Relaxed structures: B3N2As

In B3N2As, every As atom was replaced by P or Sb. Each began in the structure of B3N2As, and the atoms and the lattice relaxed within its symmetry.

B3N2Sb (I-4m2), unstable to distortion according to a learned potential, relaxed in PBE (VASP):
{"group": "I-4m2", "cell": {"a": 2.661, "c": 16.896}, "sites": [["B", "2a", 0, 0, 0], ["B", "4e", 0, 0, 0.3969], ["N", "4f", 0, 0.5, 0.0532], ["Sb", "2d", 0, 0.5, 0.75]]}

B3N2P (I-4m2), held on the lattice of B3N2As, relaxed in PBE (VASP):
{"group": "I-4m2", "cell": {"a": 2.852, "c": 12.22}, "sites": [["B", "2a", 0, 0, 0], ["B", "4e", 0, 0, 0.3537], ["N", "4f", 0, 0.5, 0.0726], ["P", "2d", 0, 0.5, 0.75]]}
